Relaxed structures: VAu2

In VAu2, a fraction x of the Au atoms was replaced by Cu. Every composition used one cell of 6 atoms with 4 of these sites, and the atoms and the lattice relaxed.

VAu2 (Cmcm), spin-polarized, relaxed in PBEsol (GPAW) (doubtful):
{"group": "Cmcm", "cell": {"a": 8.514, "b": 4.788, "c": 4.731}, "sites": [["Au", "8g", 0.1622, 0.2915, 0.25], ["V", "4c", 0, 0.2044, 0.75]]}
